Relaxed structures: RuNi6Cu

In RuNi6Cu, every Ru atom was replaced by Mn, Os or Pt. Each began in the structure of RuNi6Cu, and the atoms and the lattice relaxed within its symmetry.

RuNi6Cu (P4/mmm), spin-polarized, relaxed in r2SCAN+rVV10:
{"group": "P4/mmm", "cell": {"a": 3.547, "c": 7.01}, "sites": [["Cu", "1d", 0.5, 0.5, 0.5], ["Ni", "1a", 0, 0, 0], ["Ni", "1b", 0, 0, 0.5], ["Ni", "4i", 0, 0.5, 0.2543], ["Ru", "1c", 0.5, 0.5, 0]]}

RuNi6Cu (P4/mmm), spin-polarized, relaxed in HSE06:
{"group": "P4/mmm", "cell": {"a": 3.619, "c": 7.001}, "sites": [["Cu", "1d", 0.5, 0.5, 0.5], ["Ni", "1a", 0, 0, 0], ["Ni", "1b", 0, 0, 0.5], ["Ni", "4i", 0, 0.5, 0.2524], ["Ru", "1c", 0.5, 0.5, 0]]}

RuNi6Cu (P4/mmm), spin-polarized, relaxed in HSE12 (doubtful):
{"group": "P4/mmm", "cell": {"a": 3.831, "c": 6.6}, "sites": [["Cu", "1d", 0.5, 0.5, 0.5], ["Ni", "1a", 0, 0, 0], ["Ni", "1b", 0, 0, 0.5], ["Ni", "4i", 0, 0.5, 0.2515], ["Ru", "1c", 0.5, 0.5, 0]]}

MnNi6Cu (P4/mmm), spin-polarized, relaxed in PBEsol:
{"group": "P4/mmm", "cell": {"a": 3.488, "c": 7.009}, "sites": [["Cu", "1d", 0.5, 0.5, 0.5], ["Mn", "1c", 0.5, 0.5, 0], ["Ni", "1a", 0, 0, 0], ["Ni", "1b", 0, 0, 0.5], ["Ni", "4i", 0, 0.5, 0.2497]]}

MnNi6Cu (P4/mmm), spin-polarized, relaxed in r2SCAN+rVV10:
{"group": "P4/mmm", "cell": {"a": 3.505, "c": 7.046}, "sites": [["Cu", "1d", 0.5, 0.5, 0.5], ["Mn", "1c", 0.5, 0.5, 0], ["Ni", "1a", 0, 0, 0], ["Ni", "1b", 0, 0, 0.5], ["Ni", "4i", 0, 0.5, 0.2529]]}

MnNi6Cu (P4/mmm), spin-polarized, relaxed in HSE06:
{"group": "P4/mmm", "cell": {"a": 3.615, "c": 7.035}, "sites": [["Cu", "1d", 0.5, 0.5, 0.5], ["Mn", "1c", 0.5, 0.5, 0], ["Ni", "1a", 0, 0, 0], ["Ni", "1b", 0, 0, 0.5], ["Ni", "4i", 0, 0.5, 0.2542]]}

MnNi6Cu (P4/mmm), spin-polarized, relaxed in HSE12:
{"group": "P4/mmm", "cell": {"a": 3.634, "c": 7.062}, "sites": [["Cu", "1d", 0.5, 0.5, 0.5], ["Mn", "1c", 0.5, 0.5, 0], ["Ni", "1a", 0, 0, 0], ["Ni", "1b", 0, 0, 0.5], ["Ni", "4i", 0, 0.5, 0.255]]}

OsNi6Cu (P4/mmm), relaxed in PBEsol:
{"group": "P4/mmm", "cell": {"a": 3.534, "c": 6.984}, "sites": [["Cu", "1d", 0.5, 0.5, 0.5], ["Ni", "1a", 0, 0, 0], ["Ni", "1b", 0, 0, 0.5], ["Ni", "4i", 0, 0.5, 0.2502], ["Os", "1c", 0.5, 0.5, 0]]}

OsNi6Cu (P4/mmm), relaxed in r2SCAN+rVV10:
{"group": "P4/mmm", "cell": {"a": 3.534, "c": 6.966}, "sites": [["Cu", "1d", 0.5, 0.5, 0.5], ["Ni", "1a", 0, 0, 0], ["Ni", "1b", 0, 0, 0.5], ["Ni", "4i", 0, 0.5, 0.2508], ["Os", "1c", 0.5, 0.5, 0]]}

OsNi6Cu (P4/mmm), relaxed in HSE06:
{"group": "P4/mmm", "cell": {"a": 3.541, "c": 7.03}, "sites": [["Cu", "1d", 0.5, 0.5, 0.5], ["Ni", "1a", 0, 0, 0], ["Ni", "1b", 0, 0, 0.5], ["Ni", "4i", 0, 0.5, 0.2475], ["Os", "1c", 0.5, 0.5, 0]]}

OsNi6Cu (P4/mmm), relaxed in HSE12:
{"group": "P4/mmm", "cell": {"a": 3.532, "c": 7.025}, "sites": [["Cu", "1d", 0.5, 0.5, 0.5], ["Ni", "1a", 0, 0, 0], ["Ni", "1b", 0, 0, 0.5], ["Ni", "4i", 0, 0.5, 0.2474], ["Os", "1c", 0.5, 0.5, 0]]}

PtNi6Cu (P4/mmm), spin-polarized, relaxed in PBEsol:
{"group": "P4/mmm", "cell": {"a": 3.561, "c": 7.019}, "sites": [["Cu", "1d", 0.5, 0.5, 0.5], ["Ni", "1a", 0, 0, 0], ["Ni", "1b", 0, 0, 0.5], ["Ni", "4i", 0, 0.5, 0.2578], ["Pt", "1c", 0.5, 0.5, 0]]}

PtNi6Cu (P4/mmm), spin-polarized, relaxed in r2SCAN+rVV10:
{"group": "P4/mmm", "cell": {"a": 3.568, "c": 7.024}, "sites": [["Cu", "1d", 0.5, 0.5, 0.5], ["Ni", "1a", 0, 0, 0], ["Ni", "1b", 0, 0, 0.5], ["Ni", "4i", 0, 0.5, 0.2578], ["Pt", "1c", 0.5, 0.5, 0]]}

PtNi6Cu (P4/mmm), spin-polarized, relaxed in HSE06:
{"group": "P4/mmm", "cell": {"a": 3.628, "c": 7.354}, "sites": [["Cu", "1d", 0.5, 0.5, 0.5], ["Ni", "1a", 0, 0, 0], ["Ni", "1b", 0, 0, 0.5], ["Ni", "4i", 0, 0.5, 0.2572], ["Pt", "1c", 0.5, 0.5, 0]]}

PtNi6Cu (P4/mmm), spin-polarized, relaxed in HSE12 (doubtful):
{"group": "P4/mmm", "cell": {"a": 3.651, "c": 7.427}, "sites": [["Cu", "1d", 0.5, 0.5, 0.5], ["Ni", "1a", 0, 0, 0], ["Ni", "1b", 0, 0, 0.5], ["Ni", "4i", 0, 0.5, 0.2564], ["Pt", "1c", 0.5, 0.5, 0]]}
